Relaxed structures: Ga7As3Sb4

One point defect at a time was put into Ga7As3Sb4: As-on-Ga antisite (site 1 of 7); Ga vacancy (site 4 of 7); F interstitial. The perfect cell has 28 atoms. Its lattice was held, and the atoms relaxed.

Ga7As3Sb4 (P1), relaxed in r2SCAN:
28
Lattice="0 -8.4088 0 9.1127 -2.1022 0.0096 -3.827 4.2044 9.538" pbc="T T T"
Sb 7.698 -8.409 0.288
Sb 7.698 -4.204 0.288
Ga 3.417 -6.307 1.405
Ga 3.417 -2.102 1.405
Sb 1.907 -4.204 1.767
Sb 1.907 0 1.767
Ga 6.898 -8.409 2.817
Ga 6.898 -4.204 2.817
Sb 5.369 -6.306 3.159
Sb 5.369 -2.102 3.159
Ga 0.931 -4.204 4.243
Ga 0.931 0 4.243
As -0.431 -6.306 4.51
As -0.431 -2.101 4.51
Ga 4.234 -6.307 5.548
Ga 4.234 -2.102 5.548
As 2.872 -4.204 5.805
As 2.872 0 5.805
Ga -1.595 -2.103 6.698
Ga -1.595 2.102 6.698
As 6.185 -6.307 7.078
As 6.185 -2.102 7.078
Ga 1.907 -4.205 8.062
Ga 1.907 0 8.062
Sb 0.397 -2.102 8.442
Sb 0.397 2.102 8.442
Ga -3.746 -4.205 9.395
Ga -3.746 0 9.395

Ga7As3Sb4 (P1), relaxed in PBEsol:
28
Lattice="0 -8.3874 0 9.0878 -2.0969 0.0101 -3.8159 4.1937 9.5144" pbc="T T T"
Sb 7.675 -8.387 0.288
Sb 7.675 -4.193 0.288
Ga 3.414 -6.291 1.402
Ga 3.414 -2.097 1.402
Sb 1.899 -4.194 1.766
Sb 1.899 0 1.766
Ga 6.886 -8.387 2.81
Ga 6.886 -4.194 2.81
Sb 5.356 -6.29 3.156
Sb 5.356 -2.096 3.156
Ga 0.927 -4.193 4.236
Ga 0.927 0 4.236
As -0.426 -6.29 4.501
As -0.426 -2.096 4.501
Ga 4.217 -6.291 5.537
Ga 4.217 -2.097 5.537
As 2.864 -4.193 5.788
As 2.864 0 5.788
Ga -1.597 -2.098 6.678
Ga -1.597 2.096 6.678
As 6.167 -6.291 7.058
As 6.167 -2.097 7.058
Ga 1.903 -4.194 8.04
Ga 1.903 -0.001 8.04
Sb 0.391 -2.097 8.419
Sb 0.391 2.097 8.419
Ga -3.727 -4.194 9.369
Ga -3.727 0 9.369

A neutral As-on-Ga antisite (site 1 of 7) in Ga7As3Sb4 (P1), 28-atom cell, relaxed in r2SCAN:
28
Lattice="0 -8.4088 0 9.1127 -2.1022 0.0096 -3.827 4.2044 9.538" pbc="T T T"
Sb 7.657 -8.375 0.321
Sb 7.652 -4.246 0.341
Ga 3.421 -6.302 1.372
Ga 3.407 -2.098 1.419
Sb 1.911 -4.205 1.775
Sb 1.962 0.014 1.914
Ga 6.893 -8.424 2.858
Ga 6.902 -4.198 2.872
Sb 5.364 -6.308 3.119
Sb 5.358 -2.106 3.173
Ga 0.929 -4.202 4.248
Ga 0.951 0.004 4.325
As -0.41 -6.313 4.511
As -0.4 -2.088 4.509
Ga 4.188 -6.309 5.467
Ga 4.223 -2.103 5.562
As 2.868 -4.205 5.799
As 2.878 -0.001 5.859
Ga -1.589 -2.099 6.66
Ga -1.604 2.103 6.663
As 6.205 -6.3 6.841
As 6.186 -2.103 7.069
Ga 1.901 -4.228 8.047
Ga 1.882 0.017 8.09
Sb 0.395 -2.118 8.418
Sb 0.36 2.112 8.449
As -3.686 -4.21 9.365
Ga -3.717 -0.001 9.391

A neutral As-on-Ga antisite (site 1 of 7) in Ga7As3Sb4 (P1), 28-atom cell, relaxed in PBEsol:
28
Lattice="0 -8.3874 0 9.0878 -2.0969 0.0101 -3.8159 4.1937 9.5144" pbc="T T T"
Sb 7.634 -8.349 0.32
Sb 7.627 -4.24 0.335
Ga 3.419 -6.281 1.374
Ga 3.4 -2.093 1.415
Sb 1.905 -4.193 1.776
Sb 1.954 0.017 1.898
Ga 6.882 -8.403 2.851
Ga 6.89 -4.185 2.862
Sb 5.36 -6.292 3.119
Sb 5.347 -2.1 3.165
Ga 0.927 -4.19 4.241
Ga 0.943 0.004 4.309
As -0.405 -6.294 4.502
As -0.397 -2.085 4.502
Ga 4.17 -6.294 5.456
Ga 4.21 -2.098 5.545
As 2.863 -4.193 5.784
As 2.871 -0.004 5.835
Ga -1.587 -2.091 6.649
Ga -1.604 2.093 6.648
As 6.183 -6.287 6.845
As 6.168 -2.099 7.049
Ga 1.895 -4.219 8.027
Ga 1.875 0.016 8.064
Sb 0.395 -2.114 8.399
Sb 0.356 2.105 8.425
As -3.68 -4.2 9.338
Ga -3.702 0 9.368

A neutral Ga vacancy (site 4 of 7) in Ga7As3Sb4 (P1), 28-atom cell, relaxed in r2SCAN:
27
Lattice="0 -8.4088 0 9.1127 -2.1022 0.0096 -3.827 4.2044 9.538" pbc="T T T"
Sb 7.706 -4.204 0.323
Sb 7.553 -8.371 0.536
Ga 3.477 -6.336 1.441
Ga 3.469 -2.086 1.453
Sb 1.936 -4.211 1.787
Sb 1.876 0.002 1.772
Ga 6.808 -4.208 2.847
Sb 5.528 -6.563 3.09
Sb 5.528 -1.844 3.102
Ga 0.866 -4.277 4.268
Ga 0.852 0.066 4.264
As -0.605 -6.299 4.403
As -0.443 -2.105 4.49
Ga 4.265 -6.35 5.477
Ga 4.262 -2.09 5.456
As 2.912 -4.222 5.743
As 2.86 -0.006 5.786
Ga -1.609 -2.098 6.682
Ga -1.578 2.109 6.67
As 6.158 -6.294 7.093
As 6.167 -2.097 7.084
Ga 2.026 -4.207 8.057
Ga 1.936 -0.007 8.065
Sb 0.4 -2.128 8.435
Sb 0.416 2.125 8.451
Ga 5.294 -6.225 9.432
Ga -3.764 -0.059 9.42

A neutral Ga vacancy (site 4 of 7) in Ga7As3Sb4 (P1), 28-atom cell, relaxed in PBEsol:
27
Lattice="0 -8.3874 0 9.0878 -2.0969 0.0101 -3.8159 4.1937 9.5144" pbc="T T T"
Sb 7.688 -4.198 0.337
Sb 7.516 -8.35 0.609
Ga 3.493 -6.331 1.457
Ga 3.479 -2.076 1.455
Sb 1.944 -4.204 1.79
Sb 1.867 0 1.769
Ga 6.761 -4.203 2.852
Sb 5.563 -6.621 3.087
Sb 5.552 -1.78 3.09
Ga 0.826 0.079 4.248
As -0.672 -6.277 4.334
Ga 0.847 -4.274 4.258
As -0.447 -2.098 4.472
Ga 4.254 -6.335 5.448
Ga 4.249 -2.078 5.424
As 2.904 -4.211 5.714
As 2.841 -0.001 5.76
Ga -1.578 2.107 6.64
Ga -1.61 -2.089 6.663
As 6.136 -6.276 7.073
As 6.142 -2.086 7.068
Ga 2.063 -4.194 8.048
Ga 1.942 -0.008 8.048
Sb 0.399 -2.132 8.419
Sb 0.414 2.13 8.424
Ga 5.273 -6.196 9.408
Ga -3.747 -0.076 9.406

A neutral F interstitial in Ga7As3Sb4 (P1), 28-atom cell, relaxed in r2SCAN:
29
Lattice="0 -8.4088 0 9.1127 -2.1022 0.0096 -3.827 4.2044 9.538" pbc="T T T"
Sb 7.662 -8.331 0.284
Sb 7.679 -4.171 0.292
Ga 3.452 -6.264 1.398
Ga 3.391 -2.037 1.382
Sb 1.885 -4.165 1.734
Sb 1.86 0.07 1.722
Ga 6.871 -8.299 2.805
Ga 6.842 -4.204 2.795
Sb 5.368 -2.041 3.099
Sb 5.281 -6.258 3.265
Ga 0.872 -4.128 4.196
Ga 0.887 0.034 4.184
As -0.448 -6.257 4.483
As -0.486 -2.04 4.469
Ga 4.187 -2.05 5.463
As 2.808 -4.082 5.717
As 2.814 -0.014 5.719
Ga 4.073 -6.25 5.805
Ga -1.589 -2.033 6.688
Ga -1.619 2.146 6.667
As 6.236 -6.245 7.031
As 6.136 -2.05 7.019
F 3.322 -6.253 7.631
Ga 1.909 -4.178 8.004
Ga 1.938 0.089 8.012
Sb 0.389 -2.034 8.434
Sb 0.335 2.146 8.426
Ga 5.338 -6.246 9.329
Ga -3.739 0.051 9.353

A neutral F interstitial in Ga7As3Sb4 (P1), 28-atom cell, relaxed in PBEsol:
29
Lattice="0 -8.3874 0 9.0878 -2.0969 0.0101 -3.8159 4.1937 9.5144" pbc="T T T"
Sb 7.639 -8.308 0.284
Sb 7.659 -4.162 0.294
Ga 3.45 -6.25 1.395
Ga 3.38 -2.029 1.386
Sb 1.881 -4.158 1.733
Sb 1.85 0.075 1.714
Ga 6.859 -8.274 2.798
Ga 6.827 -4.199 2.789
Sb 5.363 -2.035 3.09
Sb 5.266 -6.243 3.269
Ga 0.868 -4.118 4.185
Ga 0.886 0.035 4.171
As -0.441 -6.241 4.475
As -0.479 -2.034 4.461
Ga 4.178 -2.045 5.443
As 2.804 -4.075 5.701
As 2.81 -0.011 5.704
Ga 4.062 -6.234 5.78
Ga -1.621 2.139 6.648
Ga -1.585 -2.025 6.672
As 6.215 -6.227 7.006
As 6.119 -2.046 6.998
F 3.299 -6.238 7.635
Ga 1.901 -4.173 7.984
Ga 1.933 0.095 7.993
Sb 0.392 -2.028 8.411
Sb 0.325 2.14 8.408
Ga 5.319 -6.23 9.3
Ga -3.723 0.05 9.328
